Computed properties of Y2H2TeSe3 (Pm)

This crystal was derived from YHSe2 (P21/m) by replacing 25% of the Se by Te in an ordered pattern.

Method
Structure relaxed by HSE06+D3 in the program VASP. Relaxed separately: r2SCAN+D3(BJ) (our DFT code) and the machine-learned potential PET-OMAD-S+D3(BJ).

Computing times, on virtual CPUs of a shared AMD EPYC server
Method | k-points | One run
HSE06+D3 (VASP) | 3×3×2 | not given
r2SCAN+D3(BJ) (our DFT code) | 5×6×3 | 76 s on 1 CPU
GLLB-SC (GPAW) | 5×6×3 | not given
DD-PBE0 (VASP) | 3×4×2 | not given
PET-OMAD-S+D3(BJ) | n/a | under 1 s on 1 CPU
One run is the wall time to compute the 8-atom cell from scratch, at fixed geometry with those k-points, plus any analysis of its bands, orbitals and charges, which differs between methods. One run of DD-PBE0 (VASP) leaves out the run for its permittivity. Semilocal runs correct the energies, forces and stresses of HSE06+D3 (VASP) for a coarse k-mesh, and a single run's time leaves them out.

Spin-orbit coupling is left out of the properties listed below, though the crystal holds Te. HSE06+D3 (VASP): In tests on layered crystals, this functional mostly had a layer's own lattice within 1%, but put the layers 2 to 3% too far apart. The HSE06+D3 k-mesh is coarse, which can put its gap about 0.1 eV off.

Properties
Property | Method and value
Band gap (eV) | HSE06+D3 gives 1.89, r2SCAN+D3(BJ) gives 1.44
Formation energy (eV/atom) | r2SCAN+D3(BJ) gives −1.245, PET-OMAD-S+D3(BJ) gives −1.032
Volume per atom (Å³) | HSE06+D3 gives 26.05, r2SCAN+D3(BJ) gives 25.46, PET-OMAD-S+D3(BJ) gives 23.05
Bulk modulus (GPa) | PET-OMAD-S+D3(BJ) gives 31
Harmonic-mean electron mass (m_e) | r2SCAN+D3(BJ) gives 0.761

In HSE06+D3 the gap is indirect; the valence edge is mainly Te p and Se p. GLLB-SC in the program GPAW disagrees on the band gap, giving 2.41 eV.

Stability
At 0 K, HSE06+D3 finds no imaginary vibration at the zone centre. Its HSE06+D3 energy of mixing from YHSe2 and YHTe2 in the P21/m structure is +26 meV/atom.

Structure
Monoclinic, Pm (No. 6), with a = 5.874 Å, b = 4.198 Å, c = 8.454 Å, β = 91.1°
H 1b (0.996, 1/2, 0.878), 1a (0.012, 0, 0.113)
Te 1b (0.743, 1/2, 0.372)
Se 1a (0.250, 0, 0.612), 1b (0.745, 1/2, 0.871), 1a (0.261, 0, 0.139)
Y 1b (0.244, 1/2, 0.375), 1a (0.749, 0, 0.641)

Y has 4 Se at 2.86 to 2.96 and 2 Te at 2.93 to 3.09 Å.